Relaxed structures: Mg4S3Te

Films of Mg4S3Te with (11-20) faces were cut to different thicknesses. Each has the bulk's composition, and bare surfaces. Indices refer to the conventional cell of the ordered crystal (P3m1). The in-plane lattice was held at the bulk's, and all atoms relaxed.

The (11-20) surface of Mg4S3Te (P3m1), 4.2 Å film, relaxed in PBEsol (VASP):
16
Lattice="13.3117 0 0 0 7.1975 0 0 0 15.0775" pbc="T T F"
Te 11.213 2.093 6.069
S 0.913 5.646 6.42
S 4.295 0.91 6.622
S 7.912 5.77 6.844
Mg 3.08 6.12 7.164
Mg 6.474 0.454 7.304
Mg 13.041 0.271 7.498
Mg 9.647 3.927 7.488
Mg 9.647 0.329 7.589
Mg 13.041 3.87 7.58
Mg 6.474 4.053 7.773
Mg 3.08 2.522 7.913
S 7.912 2.171 8.234
S 4.295 4.509 8.456
S 0.913 2.047 8.657
Te 11.213 5.691 9.008

The (11-20) surface of Mg4S3Te (P3m1), 6.2 Å film, relaxed in PBEsol (VASP):
24
Lattice="13.3117 0 0 0 7.1975 0 0 0 17.155" pbc="T T F"
Te 10.806 1.479 6.034
S 4.176 1.279 6.51
S 1.028 5.881 6.496
S 7.317 5.935 6.495
Mg 9.642 6.325 6.664
Mg 0.019 0.803 6.856
Mg 6.472 0.915 6.897
Mg 3.321 6.297 6.884
S 0.958 2.283 8.578
Mg 9.966 2.308 8.578
Mg 3.467 2.361 8.578
S 7.466 2.384 8.578
Mg 0.485 4.743 8.578
S 4.208 4.771 8.578
Mg 6.719 4.797 8.578
Te 10.958 4.897 8.578
Mg 0.019 0.803 10.299
Mg 6.472 0.915 10.258
Mg 3.321 6.297 10.271
Mg 9.642 6.325 10.491
S 4.176 1.279 10.645
S 1.028 5.881 10.659
S 7.317 5.935 10.66
Te 10.806 1.479 11.121

The (11-20) surface of Mg4S3Te (P3m1), 8.3 Å film, relaxed in PBEsol (VASP):
32
Lattice="13.3117 0 0 0 7.1975 0 0 0 19.2325" pbc="T T F"
Te 10.816 1.44 5.876
S 4.17 1.261 6.493
S 0.992 5.934 6.54
S 7.332 5.94 6.506
Mg 9.649 6.357 6.717
Mg 13.222 0.797 7.035
Mg 6.421 0.864 7.029
Mg 3.252 6.352 7.063
Mg 9.848 2.369 8.289
Mg 3.484 2.406 8.487
Mg 0.416 4.715 8.515
Mg 6.7 4.778 8.518
S 1.007 2.314 8.617
S 7.404 2.388 8.634
Te 10.917 4.876 8.615
S 4.208 4.789 8.678
S 4.208 1.19 10.554
Te 10.917 1.277 10.618
S 1.007 5.913 10.615
S 7.404 5.987 10.598
Mg 0.416 1.117 10.718
Mg 6.7 1.179 10.714
Mg 3.484 6.005 10.745
Mg 9.848 5.968 10.943
Mg 3.252 2.754 12.17
Mg 13.222 4.395 12.197
Mg 6.421 4.462 12.204
Mg 9.649 2.758 12.516
S 0.992 2.336 12.693
S 7.332 2.341 12.727
S 4.17 4.86 12.74
Te 10.816 5.039 13.357

The (11-20) surface of Mg4S3Te (P3m1), 10.4 Å film, relaxed in PBEsol (VASP):
40
Lattice="13.3117 0 0 0 7.1975 0 0 0 21.3101" pbc="T T F"
Te 10.801 1.459 5.852
S 7.288 5.946 6.526
S 4.136 1.28 6.561
S 0.966 5.934 6.581
Mg 9.614 6.356 6.586
Mg 13.203 0.808 7.02
Mg 6.396 0.876 7.033
Mg 3.234 6.347 7.044
Mg 9.858 2.343 8.302
Te 10.912 4.864 8.429
S 0.983 2.334 8.611
Mg 3.46 2.391 8.586
S 7.41 2.4 8.62
Mg 0.406 4.742 8.592
S 4.201 4.768 8.63
Mg 6.68 4.783 8.56
Mg 0.383 1.129 10.655
S 4.207 1.195 10.655
Mg 6.69 1.206 10.655
Te 10.882 1.265 10.655
S 1.074 5.95 10.655
Mg 3.545 5.989 10.655
S 7.306 5.991 10.655
Mg 9.754 5.963 10.655
S 0.983 2.334 12.699
Mg 3.46 2.391 12.724
S 7.41 2.4 12.69
Mg 0.406 4.742 12.718
S 4.201 4.768 12.68
Mg 6.68 4.783 12.75
Te 10.912 4.864 12.881
Mg 9.858 2.343 13.008
Mg 13.203 0.808 14.29
Mg 6.396 0.876 14.277
Mg 3.234 6.347 14.266
S 4.136 1.28 14.749
S 0.966 5.934 14.729
Mg 9.614 6.356 14.724
S 7.288 5.946 14.784
Te 10.801 1.459 15.458
